Relaxed structures: Ba3CaSe4

In Ba3CaSe4, every Se atom was replaced by S or Te. Each began in the structure of Ba3CaSe4, and the atoms and the lattice relaxed within its symmetry.

Ba3CaS4 (P4/mmm), relaxed in r2SCAN (our DFT code):
{"group": "P4/mmm", "cell": {"a": 4.453, "c": 12.495}, "sites": [["Ba", "1a", 0, 0, 0], ["Ba", "2h", 0.5, 0.5, 0.2578], ["Ca", "1b", 0, 0, 0.5], ["S", "1c", 0.5, 0.5, 0], ["S", "1d", 0.5, 0.5, 0.5], ["S", "2g", 0, 0, 0.2655]]}

Ba3CaS4 (P4/mmm), relaxed in LDA (Quantum ESPRESSO):
{"group": "P4/mmm", "cell": {"a": 4.357, "c": 12.222}, "sites": [["Ba", "1a", 0, 0, 0], ["Ba", "2h", 0.5, 0.5, 0.2572], ["Ca", "1b", 0, 0, 0.5], ["S", "1c", 0.5, 0.5, 0], ["S", "1d", 0.5, 0.5, 0.5], ["S", "2g", 0, 0, 0.2656]]}

Ba3CaTe4 (P4/mmm), relaxed in r2SCAN (our DFT code):
{"group": "P4/mmm", "cell": {"a": 4.907, "c": 13.783}, "sites": [["Ba", "1a", 0, 0, 0], ["Ba", "2h", 0.5, 0.5, 0.2554], ["Ca", "1b", 0, 0, 0.5], ["Te", "1c", 0.5, 0.5, 0], ["Te", "1d", 0.5, 0.5, 0.5], ["Te", "2g", 0, 0, 0.2621]]}

Ba3CaS4 (P4/mmm), held on the lattice of Ba3CaSe4, relaxed in r2SCAN (our DFT code):
{"group": "P4/mmm", "cell": {"a": 4.611, "c": 12.943}, "sites": [["Ba", "1a", 0, 0, 0], ["Ba", "2h", 0.5, 0.5, 0.2611], ["Ca", "1b", 0, 0, 0.5], ["S", "1c", 0.5, 0.5, 0], ["S", "1d", 0.5, 0.5, 0.5], ["S", "2g", 0, 0, 0.2681]]}

Ba3CaS4 (P4/mmm), held on the lattice of Ba3CaSe4, relaxed in LDA (Quantum ESPRESSO):
{"group": "P4/mmm", "cell": {"a": 4.505, "c": 12.644}, "sites": [["Ba", "1a", 0, 0, 0], ["Ba", "2h", 0.5, 0.5, 0.26], ["Ca", "1b", 0, 0, 0.5], ["S", "1c", 0.5, 0.5, 0], ["S", "1d", 0.5, 0.5, 0.5], ["S", "2g", 0, 0, 0.2675]]}
